Relaxed structures: V2CuGa

In V2CuGa, every V atom was replaced by Mo or W. Each began in the structure of V2CuGa, and the atoms and the lattice relaxed within its symmetry.

V2CuGa (Pmmm), relaxed in PBEsol (our DFT code):
{"group": "Pmmm", "cell": {"a": 2.58, "b": 3.981, "c": 4.967}, "sites": [["Cu", "1f", 0.5, 0.5, 0], ["Ga", "1h", 0.5, 0.5, 0.5], ["V", "2q", 0, 0, 0.246]]}

V2CuGa (Pmmm), relaxed in optPBE-vdW (VASP):
{"group": "Pmmm", "cell": {"a": 2.624, "b": 4.042, "c": 5.051}, "sites": [["Cu", "1f", 0.5, 0.5, 0], ["Ga", "1h", 0.5, 0.5, 0.5], ["V", "2q", 0, 0, 0.246]]}

V2CuGa (Pmmm), relaxed in HSE06 (our DFT code):
{"group": "Pmmm", "cell": {"a": 2.615, "b": 3.905, "c": 5.103}, "sites": [["Cu", "1f", 0.5, 0.5, 0], ["Ga", "1h", 0.5, 0.5, 0.5], ["V", "2q", 0, 0, 0.2444]]}

Mo2CuGa (Pmmm), unstable to distortion according to a learned potential, relaxed in PBEsol (our DFT code):
{"group": "Pmmm", "cell": {"a": 2.646, "b": 4.097, "c": 5.197}, "sites": [["Cu", "1f", 0.5, 0.5, 0], ["Ga", "1h", 0.5, 0.5, 0.5], ["Mo", "2q", 0, 0, 0.2487]]}

Mo2CuGa (Pmmm), unstable to distortion according to a learned potential, relaxed in optPBE-vdW (VASP):
{"group": "Pmmm", "cell": {"a": 2.684, "b": 4.172, "c": 5.275}, "sites": [["Cu", "1f", 0.5, 0.5, 0], ["Ga", "1h", 0.5, 0.5, 0.5], ["Mo", "2q", 0, 0, 0.249]]}

Mo2CuGa (Pmmm), unstable to distortion according to a learned potential, relaxed in HSE06 (our DFT code):
{"group": "Pmmm", "cell": {"a": 2.641, "b": 4.16, "c": 5.204}, "sites": [["Cu", "1f", 0.5, 0.5, 0], ["Ga", "1h", 0.5, 0.5, 0.5], ["Mo", "2q", 0, 0, 0.2503]]}

W2CuGa (Pmmm), unstable to distortion according to a learned potential, relaxed in PBEsol (our DFT code):
{"group": "Pmmm", "cell": {"a": 2.663, "b": 4.085, "c": 5.261}, "sites": [["Cu", "1f", 0.5, 0.5, 0], ["Ga", "1h", 0.5, 0.5, 0.5], ["W", "2q", 0, 0, 0.249]]}

W2CuGa (Pmmm), unstable to distortion according to a learned potential, relaxed in optPBE-vdW (VASP):
{"group": "Pmmm", "cell": {"a": 2.699, "b": 4.161, "c": 5.334}, "sites": [["Cu", "1f", 0.5, 0.5, 0], ["Ga", "1h", 0.5, 0.5, 0.5], ["W", "2q", 0, 0, 0.2494]]}

W2CuGa (Pmmm), unstable to distortion according to a learned potential, relaxed in HSE06 (our DFT code):
{"group": "Pmmm", "cell": {"a": 2.663, "b": 4.144, "c": 5.272}, "sites": [["Cu", "1f", 0.5, 0.5, 0], ["Ga", "1h", 0.5, 0.5, 0.5], ["W", "2q", 0, 0, 0.2504]]}

Mo2CuGa (Pmmm), held on the lattice of V2CuGa, relaxed in r2SCAN (our DFT code):
{"group": "Pmmm", "cell": {"a": 2.592, "b": 3.981, "c": 5.032}, "sites": [["Cu", "1f", 0.5, 0.5, 0], ["Ga", "1h", 0.5, 0.5, 0.5], ["Mo", "2q", 0, 0, 0.2486]]}

Mo2CuGa (Pmmm), held on the lattice of V2CuGa, relaxed in PBEsol (our DFT code):
{"group": "Pmmm", "cell": {"a": 2.58, "b": 3.981, "c": 4.967}, "sites": [["Cu", "1f", 0.5, 0.5, 0], ["Ga", "1h", 0.5, 0.5, 0.5], ["Mo", "2q", 0, 0, 0.2487]]}

Mo2CuGa (Pmmm), held on the lattice of V2CuGa, relaxed in optPBE-vdW (VASP):
{"group": "Pmmm", "cell": {"a": 2.624, "b": 4.042, "c": 5.051}, "sites": [["Cu", "1f", 0.5, 0.5, 0], ["Ga", "1h", 0.5, 0.5, 0.5], ["Mo", "2q", 0, 0, 0.2489]]}

Mo2CuGa (Pmmm), held on the lattice of V2CuGa, relaxed in HSE06 (our DFT code):
{"group": "Pmmm", "cell": {"a": 2.615, "b": 3.905, "c": 5.103}, "sites": [["Cu", "1f", 0.5, 0.5, 0], ["Ga", "1h", 0.5, 0.5, 0.5], ["Mo", "2q", 0, 0, 0.2489]]}
